Relaxed structures from a DFT study of interstitial As in Si2ON2 (Cmc21)

They can include metastable forms and reference structures, such as a clean host or a free molecule. Learned potentials proposed many of the starting structures, and made any amorphous part.

A periodic cell (AsN64O32Si64, charge +3), relaxed in r2SCAN:
161
Lattice="-8.8846 0 9.712 8.8846 0 9.712 -8.8846 11.0019 0" pbc="T T T"
N -6.375 7.57 0.751
Si -2.849 1.928 2.417
Si -6.01 7.411 2.421
Si -7.323 10.151 2.421
O -4.442 7.084 2.679
O -8.886 9.817 2.7
N -1.879 0.695 3.189
N 1.878 0.694 3.189
N -2.493 3.434 3.177
N -6.949 6.179 3.177
N -6.371 8.932 3.172
Si -2.868 3.612 4.832
Si -1.568 6.346 4.843
Si -5.973 9.04 4.83
Si -1.639 0.787 4.855
Si 1.637 0.786 4.855
Si -6.014 3.569 4.855
Si -7.318 6.319 4.851
O -4.434 3.87 5.125
O -8.885 6.655 5.112
O -4.426 9.41 5.103
O -0.001 1.084 5.407
N -6.367 2.05 5.603
N -2.452 2.091 5.62
N 2.45 2.09 5.62
N -6.94 4.809 5.603
N -1.94 4.829 5.607
N -6.381 7.561 5.608
N -2.498 7.572 5.608
N -10.865 10.294 5.598
N -6.907 10.293 5.598
Si -10.467 10.062 7.234
Si -7.305 10.062 7.234
Si -6.034 1.906 7.281
Si -2.933 1.973 7.252
Si 2.931 1.972 7.252
Si -7.316 4.661 7.275
Si -1.589 4.731 7.276
Si 1.587 4.73 7.276
Si -11.773 7.392 7.275
Si -5.998 7.391 7.275
Si -2.872 7.442 7.281
Si -1.566 10.168 7.279
As 0 1.781 7.379
O -8.886 4.333 7.528
O -0.001 4.399 7.531
O -4.435 7.086 7.532
O -8.886 9.806 7.472
O -4.435 1.534 7.552
O 4.434 1.534 7.552
N -1.757 0.735 7.947
N 1.755 0.734 7.948
N -6.949 0.674 8.037
N -6.37 3.424 8.024
N -2.448 3.416 8.04
N 2.446 3.415 8.04
N -10.824 6.179 8.029
N -6.947 6.178 8.03
N -1.954 6.2 8.048
N 1.952 6.199 8.048
N -11.415 8.931 8.039
N -6.357 8.93 8.04
N -2.513 8.946 8.037
Si -7.321 0.824 9.709
Si 7.319 0.825 9.709
Si -11.749 3.576 9.702
Si -6.022 3.575 9.702
Si -2.872 3.595 9.723
Si 2.87 3.595 9.723
Si -10.453 6.322 9.703
Si -7.318 6.321 9.704
Si -1.572 6.34 9.722
Si 1.57 6.339 9.722
Si -14.898 9.084 9.713
Si -11.771 9.056 9.722
Si -6.001 9.056 9.722
Si -2.873 9.085 9.713
Si -1.599 0.824 9.764
Si 1.597 0.824 9.764
O -0.001 1.261 9.78
O -4.442 3.899 9.926
O 4.439 3.899 9.925
O -8.885 1.155 9.968
O -8.886 6.659 9.952
O -0.001 6.661 9.959
O -13.324 9.428 9.969
O -4.448 9.428 9.969
N -10.803 10.311 10.44
N -6.97 10.311 10.44
N -6.389 2.065 10.461
N -2.53 2.055 10.455
N 2.528 2.054 10.455
N 6.387 2.066 10.461
N -10.829 4.815 10.457
N -6.943 4.814 10.457
N -1.929 4.812 10.464
N 1.926 4.811 10.464
N -11.386 7.562 10.461
N -6.385 7.561 10.462
N -2.512 7.57 10.463
N -15.829 10.321 10.473
N -1.943 10.322 10.472
Si -6.038 1.928 12.129
Si -10.45 4.676 12.126
Si -7.322 4.676 12.126
Si -1.57 4.666 12.146
Si 1.568 4.665 12.146
Si -11.759 7.411 12.136
Si -6.013 7.41 12.137
Si -2.877 7.412 12.133
Si -10.462 10.163 12.146
Si -7.31 10.162 12.146
Si -1.564 10.151 12.133
Si -2.905 1.912 12.155
Si 2.903 1.911 12.155
O -4.474 1.567 12.397
O 4.472 1.567 12.396
O -8.886 4.332 12.386
O -0.001 4.32 12.392
O -4.445 7.084 12.391
O -8.886 9.855 12.354
N -1.949 0.679 12.877
N 1.947 0.678 12.877
N -6.394 3.434 12.889
N -2.524 3.427 12.884
N 2.521 3.426 12.884
N -10.822 6.18 12.888
N -6.949 6.179 12.888
N -1.937 6.18 12.889
N -11.388 8.927 12.883
N -6.384 8.927 12.883
N -2.516 8.932 12.884
Si -6.019 3.612 14.544
Si -2.914 9.041 14.541
Si -1.569 0.826 14.559
Si 1.567 0.825 14.559
Si -2.873 3.57 14.567
Si -7.318 6.345 14.556
Si -1.568 6.32 14.563
Si -11.738 9.081 14.563
Si -6.033 9.08 14.563
O -0.001 1.176 14.784
O -4.452 3.87 14.837
O -8.885 6.659 14.817
O -4.461 9.41 14.815
N -2.519 2.051 15.315
N -6.947 4.828 15.319
N -1.948 4.811 15.315
N -6.388 7.571 15.32
N -2.505 7.562 15.32
N -10.811 10.318 15.313
N -6.961 10.317 15.313
Si -2.853 1.906 16.993
Si -1.571 4.662 16.987
Si -6.015 7.442 16.993
Si -7.322 10.168 16.991
O -4.452 7.087 17.244
O -8.886 9.831 17.249
N -1.937 0.675 17.749
N -2.517 3.424 17.736
N -6.374 8.945 17.749

A periodic cell (AsN32O16Si32, charge -2, atomic moments summing to 0.6 μB), relaxed in r2SCAN:
81
Lattice="8.8846 -5.5009 0 -8.8846 -5.5009 0 0 -5.5009 -9.712" pbc="T T T"
Si -2.878 -12.952 -9.697
Si 2.843 -12.951 -9.697
Si -7.356 -10.212 -9.7
Si -1.6 -10.184 -9.694
Si 1.564 -10.184 -9.694
Si 7.321 -10.213 -9.7
O -4.44 -12.694 -9.418
O 4.406 -12.692 -9.413
O -0.018 -10.106 -9.372
O -0.018 -15.355 -9.296
N -2.473 -14.435 -8.939
N 2.438 -14.434 -8.939
N -2.025 -11.681 -8.934
N 1.99 -11.681 -8.933
N -6.753 -11.61 -8.871
N 6.718 -11.61 -8.872
N -2.492 -8.928 -8.941
N 2.456 -8.927 -8.942
Si -1.602 -11.833 -7.275
Si 1.566 -11.832 -7.275
Si -6.034 -9.07 -7.276
Si -2.866 -9.072 -7.272
Si 2.831 -9.071 -7.273
Si 5.999 -9.07 -7.276
Si -1.618 -6.296 -7.273
Si 1.582 -6.295 -7.272
O -0.018 -12.159 -7.071
O -0.018 -6.563 -7.112
O -4.45 -9.368 -7.043
O 4.414 -9.368 -7.045
N -2.514 -13.069 -6.5
N 2.48 -13.069 -6.5
N -6.937 -10.306 -6.484
N -1.975 -10.33 -6.514
N 1.939 -10.329 -6.515
N 6.901 -10.307 -6.484
N -2.446 -7.583 -6.503
N 2.411 -7.582 -6.503
Si -1.609 -10.228 -4.824
Si 1.573 -10.227 -4.825
Si -5.984 -7.4 -4.824
Si -2.816 -7.432 -4.838
Si 2.782 -7.432 -4.838
Si 5.951 -7.401 -4.824
Si -1.594 -4.639 -4.824
Si 1.562 -4.638 -4.824
O -4.389 -7.151 -4.651
O -0.018 -9.961 -4.644
O 4.356 -7.154 -4.65
O -0.016 -4.314 -4.599
N -6.362 -8.93 -4.085
N -2.426 -8.909 -4.078
N 2.388 -8.908 -4.078
N 6.33 -8.93 -4.083
N -1.936 -6.162 -4.076
N 1.904 -6.161 -4.075
N -2.164 -11.624 -4.038
N 2.13 -11.623 -4.039
O -0.017 -12.342 -3.114
Si -2.814 -9.114 -2.421
Si 2.781 -9.115 -2.421
Si -7.434 -6.431 -2.363
Si 7.399 -6.432 -2.362
Si -1.597 -6.309 -2.398
Si 1.564 -6.308 -2.398
Si -2.983 -3.578 -2.421
Si 2.949 -3.577 -2.421
O -4.38 -9.516 -2.209
O 4.345 -9.521 -2.214
O -0.016 -6.605 -2.133
N -1.851 -10.317 -1.674
N 1.816 -10.316 -1.672
N -2.507 -7.574 -1.663
N 2.476 -7.573 -1.664
N -6.166 -7.539 -1.734
N 6.128 -7.54 -1.733
N -1.996 -4.796 -1.655
N 1.961 -4.796 -1.654
As -0.018 -1.773 -0.643
Si -2.9 -1.927 -0.015
Si 2.863 -1.926 -0.016

A periodic cell (AsN32O16Si32, charge -2, atomic moments summing to 0.6 μB), relaxed in r2SCAN:
81
Lattice="8.8846 -5.5009 0 -8.8846 -5.5009 0 0 -5.5009 -9.712" pbc="T T T"
Si 2.88 -12.938 -9.698
Si 1.687 -10.137 -9.696
Si 2.89 -7.34 -9.685
O -0.049 -15.375 -9.603
O 4.489 -12.745 -9.519
O -4.388 -12.587 -9.545
O 0.102 -9.875 -9.499
N -2.496 -14.424 -8.988
N -1.831 -11.696 -9.016
N 6.881 -11.661 -9
N -6.974 -11.64 -8.964
N -2.275 -8.893 -9.02
N 2.338 -14.351 -8.937
N 2.104 -11.602 -8.947
N 2.545 -8.856 -8.934
As -4.408 -10.564 -7.488
Si -1.413 -11.823 -7.333
Si 1.69 -11.767 -7.296
Si -2.683 -9.155 -7.347
Si 6.065 -9.05 -7.305
Si 2.885 -8.975 -7.261
Si -1.629 -6.362 -7.336
Si 1.433 -6.287 -7.302
Si -6.128 -9.139 -7.163
O -0.094 -6.856 -7.158
O 0.137 -12.211 -7.142
O 4.476 -9.261 -7.013
N -2.342 -13.065 -6.566
N 2.583 -12.985 -6.58
N -1.566 -10.267 -6.578
N 6.943 -10.344 -6.57
N -2.578 -7.593 -6.581
N 1.479 -4.74 -6.639
N 1.978 -10.238 -6.534
N 2.461 -7.473 -6.521
O -5.533 -9.388 -5.448
Si -1.406 -10.164 -4.878
Si -5.971 -7.626 -4.883
Si -2.892 -7.476 -4.891
Si 6.116 -7.423 -4.909
Si 2.942 -7.336 -4.872
Si -1.521 -4.725 -4.892
Si 1.685 -4.55 -4.891
Si 1.7 -10.15 -4.836
O 4.545 -7.107 -4.691
O 0.016 -4.548 -4.551
O 0.13 -9.825 -4.491
O -4.426 -7.181 -4.503
N -1.845 -11.684 -4.159
N -2.413 -8.965 -4.157
N 6.45 -8.946 -4.157
N -1.97 -6.223 -4.151
N 2.103 -11.636 -4.127
N 2.582 -8.852 -4.115
N 2.117 -6.067 -4.09
N -6.932 -8.664 -3.83
Si -2.899 -9.075 -2.51
Si -1.516 -6.351 -2.502
Si -7.241 -6.288 -2.486
Si 1.659 -6.265 -2.455
Si 7.357 -6.311 -2.476
Si -2.804 -3.587 -2.487
O -4.5 -9.3 -2.375
Si 2.924 -9.031 -2.438
Si 2.77 -3.47 -2.409
O 0.071 -6.634 -2.278
O 0.048 -12.045 -2.207
O 4.506 -9.375 -2.21
N -2.039 -10.34 -1.719
N 2.002 -10.271 -1.692
N -2.435 -7.591 -1.719
N 6.461 -7.58 -1.735
N 2.547 -7.526 -1.679
N -1.882 -4.837 -1.731
N -6.369 -7.482 -1.606
N 2.025 -4.798 -1.629
Si -1.457 -4.683 -0.071
Si 7.266 -4.676 -0.06
Si -2.816 -1.955 -0.061
Si -2.814 -7.409 -0.048
Si -7.33 -4.621 -0.027

A periodic cell (AsN32O16Si32, atomic moments summing to 0.6 μB), relaxed in r2SCAN:
81
Lattice="8.8846 -5.5009 0 -8.8846 -5.5009 0 0 -5.5009 -9.712" pbc="T T T"
Si 2.878 -12.961 -9.701
Si -2.975 -12.874 -9.685
Si 1.541 -10.253 -9.683
Si -7.25 -10.223 -9.705
Si 2.833 -7.533 -9.625
O 0.063 -15.368 -9.536
O 4.448 -12.577 -9.518
O -0.015 -9.913 -9.417
O -4.505 -12.947 -9.1
N 2.554 -14.485 -8.951
N -2.421 -14.397 -8.979
N -2.002 -11.653 -8.968
N 6.961 -11.651 -8.984
N -2.497 -8.908 -8.996
N 1.93 -11.756 -8.935
N -6.922 -11.727 -8.935
N 2.413 -9.027 -8.899
Si 1.556 -11.891 -7.266
Si -1.589 -11.825 -7.307
Si 2.881 -9.155 -7.26
Si -5.99 -9.126 -7.275
Si -2.845 -9.066 -7.317
Si 6.018 -9.072 -7.326
Si 1.601 -6.376 -7.264
Si -1.542 -6.308 -7.316
O 4.462 -9.474 -7.052
O -0.026 -12.179 -7.049
O -4.409 -9.4 -7.034
O 0.02 -6.65 -7.045
N -2.528 -13.056 -6.552
N -1.916 -10.302 -6.555
N 6.975 -10.297 -6.567
N -2.452 -7.564 -6.578
N 2.446 -13.149 -6.515
N -6.88 -10.381 -6.506
N 1.972 -10.401 -6.493
N 2.493 -7.639 -6.507
Si -1.549 -10.167 -4.883
Si -6.004 -7.479 -4.864
Si -2.838 -7.419 -4.918
Si 6.013 -7.412 -4.88
Si -1.543 -4.658 -4.901
Si 1.598 -10.231 -4.832
Si 2.874 -7.463 -4.846
O -4.424 -7.152 -4.779
Si 1.595 -4.709 -4.847
O 0.026 -9.878 -4.597
O 4.44 -7.104 -4.6
O 0.029 -4.337 -4.632
N -1.886 -6.189 -4.17
N -1.942 -11.67 -4.124
N 1.973 -11.745 -4.08
N -6.364 -8.978 -4.073
N 2.528 -8.982 -4.085
N -2.483 -8.922 -4.129
N 6.41 -8.923 -4.13
N 1.93 -6.231 -4.088
Si -2.881 -9.097 -2.469
Si -1.562 -6.285 -2.485
Si 7.346 -6.282 -2.454
Si -2.794 -3.506 -2.453
Si 2.884 -9.072 -2.417
Si -7.274 -6.381 -2.409
Si 1.543 -6.381 -2.419
Si 2.844 -3.644 -2.395
O 0.024 -12.097 -2.191
O -4.446 -9.415 -2.173
O -0.03 -6.716 -2.187
O 4.489 -9.183 -2.127
As -4.176 -6.107 -1.902
N 2.071 -10.389 -1.659
N -1.913 -10.274 -1.701
N -2.549 -7.547 -1.702
N 6.45 -7.516 -1.687
N -1.804 -4.732 -1.725
N -6.478 -7.681 -1.587
N 2.432 -7.616 -1.643
N 1.929 -4.889 -1.648
Si -1.58 -4.662 -0.013
Si 7.356 -4.636 -0.023
Si -2.853 -1.886 -0.026

A periodic cell (AsN32O16Si32, atomic moments summing to 0.6 μB), relaxed in r2SCAN:
81
Lattice="8.8846 -5.5009 0 -8.8846 -5.5009 0 0 -5.5009 -9.712" pbc="T T T"
Si 2.865 -12.971 -9.696
Si -1.563 -10.178 -9.705
Si 1.577 -10.218 -9.698
Si 7.382 -10.141 -9.696
Si 2.82 -7.448 -9.708
O -4.5 -12.562 -9.461
O 4.443 -12.641 -9.467
O 0.011 -9.875 -9.444
N -2.598 -14.439 -8.993
N -7.04 -11.716 -8.964
N -1.97 -11.685 -8.951
N 6.991 -11.695 -8.978
N -2.479 -8.927 -8.96
N 2.463 -14.485 -8.93
N 1.935 -11.732 -8.94
N 2.509 -8.973 -8.948
As -0.266 -14.885 -7.517
Si -1.601 -11.784 -7.272
Si 1.564 -11.842 -7.263
Si -6.004 -9.117 -7.266
Si 2.878 -9.117 -7.275
Si -2.861 -9.038 -7.289
Si 5.969 -9.026 -7.3
Si 1.567 -6.378 -7.268
Si -1.497 -6.338 -7.316
O -4.427 -9.367 -7.05
O -0.022 -11.977 -6.977
O 4.449 -9.458 -7.001
O 0.021 -6.801 -6.905
N 2.454 -13.119 -6.521
N -2.549 -13.027 -6.529
N -6.813 -10.421 -6.469
N 1.988 -10.355 -6.509
N -1.976 -10.281 -6.514
N 6.995 -10.271 -6.523
N 2.534 -7.608 -6.531
N -2.506 -7.519 -6.54
Si -1.567 -10.152 -4.85
Si -6.03 -7.464 -4.855
Si 2.889 -7.467 -4.851
Si -2.88 -7.418 -4.862
Si 1.58 -10.204 -4.85
Si 6.025 -7.401 -4.841
Si -1.549 -4.673 -4.798
Si 1.626 -4.743 -4.82
O 0.013 -9.841 -4.617
O -4.459 -7.118 -4.63
O 4.451 -7.126 -4.572
O 0.039 -4.425 -4.609
N -1.939 -11.663 -4.098
N 1.927 -11.729 -4.114
N -6.387 -8.971 -4.085
N 2.529 -8.979 -4.101
N -2.492 -8.914 -4.091
N 6.446 -8.907 -4.095
N -1.974 -6.171 -4.09
N 1.96 -6.248 -4.07
Si -2.895 -9.085 -2.417
Si 2.933 -9.123 -2.438
Si -7.294 -6.364 -2.439
Si 1.567 -6.4 -2.406
Si -1.582 -6.346 -2.418
Si 7.308 -6.288 -2.415
Si -2.81 -3.563 -2.422
Si 2.845 -3.625 -2.412
O 0.005 -12.081 -2.182
O -4.468 -9.402 -2.189
O 4.511 -9.38 -2.203
O -0.015 -6.705 -2.194
N 2.147 -10.431 -1.687
N -6.448 -7.639 -1.657
N -2.544 -7.556 -1.674
N 2.488 -7.641 -1.652
N 6.428 -7.567 -1.671
N 1.942 -4.885 -1.658
N -1.906 -4.82 -1.672
N -2.043 -10.338 -1.647
O 0.06 -9.698 -0.363
Si -7.294 -4.703 -0.085
Si -2.928 -7.402 -0.009
Si -2.855 -1.919 -0.011

A periodic cell (AsN32O16Si32, atomic moments summing to 0.6 μB), relaxed in r2SCAN:
81
Lattice="8.8846 -5.5009 0 -8.8846 -5.5009 0 0 -5.5009 -9.712" pbc="T T T"
Si -1.605 -10.227 -9.698
Si -2.884 -7.455 -9.708
O -4.471 -12.672 -9.61
O -0.028 -15.347 -9.496
O 4.431 -12.609 -9.461
O -0.032 -9.88 -9.463
N 2.479 -14.447 -8.99
N -7.011 -11.714 -9.033
N 1.92 -11.692 -8.984
N 2.475 -8.945 -8.98
N -2.515 -14.474 -8.937
N -1.98 -11.739 -8.947
N 6.945 -11.725 -8.95
N -2.534 -8.975 -8.949
Si -1.624 -11.878 -7.275
Si 1.523 -11.806 -7.312
Si -2.87 -9.065 -7.279
Si 2.873 -9.111 -7.316
Si 6.028 -9.149 -7.264
Si -6.103 -9.03 -7.312
Si -1.535 -6.373 -7.282
Si 1.576 -6.304 -7.343
O 0.032 -6.731 -7.052
O -0.041 -12.134 -7.05
O 4.439 -9.455 -7.045
O -4.485 -9.212 -6.96
As -4.689 -11.485 -6.802
N 1.897 -10.297 -6.558
N -7.116 -10.239 -6.582
N 2.553 -7.563 -6.55
N 2.429 -13.038 -6.55
N -2.031 -10.366 -6.527
N 6.426 -7.667 -6.467
N -2.447 -7.601 -6.511
N -1.914 -4.874 -6.513
Si -1.631 -10.217 -4.853
Si 1.524 -10.163 -4.877
Si -2.886 -7.454 -4.854
Si -6.04 -7.41 -4.887
Si 1.564 -4.677 -4.867
Si 6.029 -7.521 -4.789
Si 2.939 -7.407 -4.834
Si -1.55 -4.741 -4.83
O -0.06 -9.877 -4.654
O -4.459 -7.089 -4.668
O 0.006 -4.412 -4.538
O 4.479 -7.432 -4.295
N -1.98 -11.721 -4.091
N 1.912 -11.68 -4.132
N -2.552 -8.976 -4.103
N 6.455 -9.012 -4.056
N -6.388 -8.933 -4.141
N 2.415 -8.923 -4.12
N -1.949 -6.243 -4.085
N 1.971 -6.181 -4.121
Si 2.856 -9.093 -2.468
Si -7.35 -6.331 -2.463
Si 1.571 -6.344 -2.454
Si 2.84 -3.586 -2.461
Si -2.901 -9.122 -2.428
Si -1.573 -6.382 -2.417
Si 7.274 -6.372 -2.42
Si -2.889 -3.644 -2.414
O -0.032 -12.162 -2.199
O 4.417 -9.471 -2.199
O -4.479 -9.412 -2.185
O 0.006 -6.685 -2.194
N -2.002 -10.373 -1.662
N 1.911 -10.324 -1.71
N -6.442 -7.586 -1.72
N -2.472 -7.637 -1.669
N 2.506 -7.577 -1.698
N 6.375 -7.629 -1.661
N 1.914 -4.826 -1.701
N -1.977 -4.887 -1.648
Si 2.829 -1.942 -0.058
Si -2.89 -7.476 -0.013
Si 2.859 -7.429 -0.026
Si -7.344 -4.681 -0.046
Si 1.542 -4.683 -0.029
Si 7.289 -4.707 0

A periodic cell (AsN32O16Si32, charge +1), relaxed in r2SCAN:
81
Lattice="8.8846 -5.5009 0 -8.8846 -5.5009 0 0 -5.5009 -9.712" pbc="T T T"
Si -2.856 -12.927 -9.703
O 0.013 -15.391 -9.561
O -4.424 -12.593 -9.44
O 4.441 -12.578 -9.446
O 0.006 -9.825 -9.427
N 2.529 -14.452 -8.995
N -2.467 -14.436 -8.953
N -6.919 -11.675 -8.951
N -1.933 -11.669 -8.956
N 1.948 -11.672 -8.974
N -2.518 -8.927 -8.955
N 2.529 -8.928 -8.958
N 6.938 -11.674 -8.946
Si -1.617 -11.738 -7.291
Si 1.604 -11.708 -7.323
Si -6.037 -9.1 -7.333
Si 6.079 -9.079 -7.286
Si -2.906 -9.041 -7.287
Si 2.941 -9.04 -7.292
Si 1.562 -6.361 -7.298
Si -1.561 -6.345 -7.284
O 0.004 -6.712 -7.051
O 0.003 -11.897 -6.964
O 4.511 -9.361 -7.015
O -4.489 -9.344 -7.005
As 0.229 -14.07 -6.655
N -2.357 -13.086 -6.525
N 2.271 -13.132 -6.539
N -7.037 -10.295 -6.512
N -2.028 -10.286 -6.509
N 2.049 -10.29 -6.516
N 7.036 -10.308 -6.501
N -2.523 -7.545 -6.527
N 2.543 -7.538 -6.531
Si 1.58 -10.142 -4.856
Si -2.953 -7.439 -4.861
Si 2.946 -7.43 -4.854
Si -1.579 -10.14 -4.849
Si -6.129 -7.446 -4.843
Si 6.106 -7.429 -4.847
O -4.548 -7.145 -4.755
Si -1.584 -4.737 -4.782
Si 1.543 -4.723 -4.775
O 0.003 -9.779 -4.689
O 4.526 -7.127 -4.678
O -0.02 -4.735 -4.341
N -1.891 -11.668 -4.101
N 1.885 -11.676 -4.11
N -6.456 -8.938 -4.076
N -2.538 -8.931 -4.095
N 2.538 -8.934 -4.105
N 6.455 -8.927 -4.081
N -2.109 -6.198 -4.058
N 2.068 -6.198 -4.073
Si -2.893 -9.083 -2.419
Si 2.902 -9.083 -2.432
Si -1.586 -6.352 -2.425
Si 1.572 -6.353 -2.433
Si -7.319 -6.329 -2.424
Si 7.321 -6.323 -2.42
Si -2.839 -3.579 -2.415
Si 2.848 -3.586 -2.414
O -4.466 -9.409 -2.186
O 4.473 -9.403 -2.191
O -0.005 -6.709 -2.244
O 0.002 -12.144 -2.139
N -1.972 -10.326 -1.677
N 1.982 -10.33 -1.694
N -6.384 -7.567 -1.671
N -2.503 -7.583 -1.654
N 2.506 -7.58 -1.671
N 6.395 -7.565 -1.667
N -1.917 -4.826 -1.666
N 1.917 -4.829 -1.674
Si 2.881 -7.423 -0.015
Si -7.298 -4.683 -0.036
Si -1.564 -4.652 0
Si 7.318 -4.678 -0.019
Si 1.572 -4.647 -0.009
Si -2.873 -1.908 0
Si 2.893 -1.913 -0.004

A periodic cell (AsN32O16Si32, charge +3), relaxed in HSE06:
81
Lattice="8.8846 -5.5009 0 -8.8846 -5.5009 0 0 -5.5009 -9.712" pbc="T T T"
O 0.003 -15.421 -9.457
As 0.001 -12.757 -9.498
O 0.003 -9.806 -9.519
O -4.405 -12.55 -9.443
O 4.411 -12.551 -9.443
N -1.745 -11.74 -9.054
N 1.751 -11.739 -9.054
N -2.427 -14.42 -8.951
N 2.433 -14.42 -8.951
N -2.537 -8.937 -8.959
N 2.542 -8.936 -8.96
N -6.903 -11.696 -8.941
N 6.909 -11.696 -8.941
O 0.002 -12.29 -7.308
Si -6.015 -9.105 -7.274
Si -2.877 -9.067 -7.274
Si 2.881 -9.066 -7.274
Si 6.019 -9.106 -7.274
Si -1.564 -6.336 -7.273
Si 1.569 -6.336 -7.273
Si -1.612 -11.836 -7.244
Si 1.616 -11.836 -7.244
O -4.442 -9.422 -7.068
O 4.447 -9.422 -7.068
O 0.002 -6.665 -7.058
N -1.922 -10.328 -6.555
N 1.926 -10.328 -6.556
N -2.524 -13.068 -6.541
N 2.528 -13.067 -6.541
N -6.949 -10.324 -6.517
N 6.954 -10.324 -6.517
N -2.486 -7.579 -6.52
N 2.491 -7.578 -6.52
Si -1.568 -10.185 -4.854
Si 1.573 -10.185 -4.854
Si -5.966 -7.416 -4.85
Si -2.839 -7.423 -4.849
Si 2.844 -7.423 -4.849
Si 5.971 -7.416 -4.849
Si -1.556 -4.652 -4.847
Si 1.561 -4.652 -4.847
O 0.003 -9.876 -4.641
O -4.403 -7.072 -4.599
O 4.408 -7.073 -4.599
O 0.003 -4.292 -4.585
N -1.95 -11.695 -4.117
N 1.955 -11.695 -4.117
N -6.344 -8.934 -4.117
N -2.48 -8.94 -4.11
N 2.484 -8.939 -4.11
N 6.35 -8.935 -4.116
N -1.868 -6.194 -4.088
N 1.874 -6.194 -4.087
Si -2.919 -3.554 -2.452
Si 2.924 -3.553 -2.452
Si -2.839 -9.116 -2.449
Si 2.844 -9.116 -2.449
Si -7.319 -6.357 -2.445
Si 7.323 -6.357 -2.445
Si -1.607 -6.296 -2.419
Si 1.612 -6.296 -2.419
O 0.002 -12.202 -2.201
O -4.405 -9.38 -2.156
O 4.41 -9.382 -2.157
O 0.002 -6.575 -1.867
N -1.925 -10.346 -1.68
N 1.93 -10.346 -1.68
N -6.361 -7.569 -1.67
N -2.43 -7.602 -1.667
N 2.436 -7.601 -1.668
N 6.365 -7.569 -1.671
N -1.989 -4.799 -1.686
N 1.994 -4.799 -1.686
Si -1.575 -4.562 -0.058
Si 1.581 -4.562 -0.058
Si -2.904 -7.482 -0.041
Si 2.908 -7.481 -0.041
Si -7.301 -4.731 -0.011
Si 7.306 -4.732 -0.011
Si -2.895 -1.909 -0.005
Si 2.9 -1.908 -0.006

A periodic cell (AsN32O16Si32, charge +2, net moment 1 μB), relaxed in HSE06:
81
Lattice="8.8846 -5.5009 0 -8.8846 -5.5009 0 0 -5.5009 -9.712" pbc="T T T"
O 0.008 -15.46 -9.495
O -4.411 -12.645 -9.463
O -0.006 -9.833 -9.486
O 4.441 -12.655 -9.439
As 0.303 -13.484 -9.108
N -2.374 -14.407 -8.953
N 2.208 -14.33 -8.972
N -1.906 -11.689 -8.953
N 1.866 -11.719 -8.954
N 6.903 -11.703 -8.953
N 2.51 -8.956 -8.962
N -2.496 -8.945 -8.967
N -6.865 -11.707 -8.947
Si -6.101 -9.05 -7.262
Si -2.926 -9.058 -7.309
Si 6.07 -9.071 -7.278
Si 2.922 -9.048 -7.291
Si -1.578 -6.345 -7.278
Si 1.573 -6.344 -7.276
Si -1.615 -11.769 -7.248
Si 1.589 -11.746 -7.208
O -4.529 -9.361 -7.233
O 4.493 -9.378 -7.114
O 0.001 -6.683 -7.105
O -0.008 -11.953 -6.974
N -2.454 -13.07 -6.524
N 2.45 -13.051 -6.519
N -6.993 -10.306 -6.544
N -2.058 -10.298 -6.51
N 2.023 -10.275 -6.508
N 6.973 -10.324 -6.535
N -2.53 -7.567 -6.539
N 2.527 -7.552 -6.534
Si -1.588 -10.151 -4.859
Si 1.569 -10.139 -4.852
Si -2.883 -7.414 -4.861
Si 2.893 -7.403 -4.862
Si 6.029 -7.417 -4.854
Si -1.57 -4.671 -4.855
Si 1.555 -4.66 -4.854
Si -6.02 -7.406 -4.845
O -0.008 -9.823 -4.673
O -4.454 -7.091 -4.627
O 4.46 -7.09 -4.622
O -0.005 -4.343 -4.591
N -1.929 -11.673 -4.111
N 1.932 -11.664 -4.113
N -6.392 -8.923 -4.112
N -2.501 -8.915 -4.098
N 2.494 -8.906 -4.102
N 6.389 -8.93 -4.108
N -1.953 -6.179 -4.112
N 1.96 -6.165 -4.12
Si 2.894 -9.071 -2.456
Si -7.31 -6.353 -2.454
Si 1.572 -6.313 -2.463
Si -2.873 -9.073 -2.44
Si -1.571 -6.325 -2.449
Si 7.318 -6.339 -2.449
Si -2.863 -3.584 -2.441
Si 2.882 -3.585 -2.446
O 0.006 -12.13 -2.163
O -4.438 -9.395 -2.177
O 4.448 -9.386 -2.166
O 0.007 -6.637 -2.202
N -1.965 -10.335 -1.686
N 1.986 -10.337 -1.701
N -6.385 -7.582 -1.681
N -2.464 -7.578 -1.673
N 2.497 -7.561 -1.692
N 6.396 -7.576 -1.682
N -1.954 -4.829 -1.678
N 1.967 -4.83 -1.673
Si 2.906 -7.366 -0.06
Si -7.258 -4.809 -0.068
Si -2.846 -7.418 -0.015
Si -1.574 -4.666 -0.018
Si 7.229 -4.743 -0.029
Si 1.55 -4.64 -0.026
Si -2.857 -1.956 -0.019
Si 2.911 -1.965 -0.022
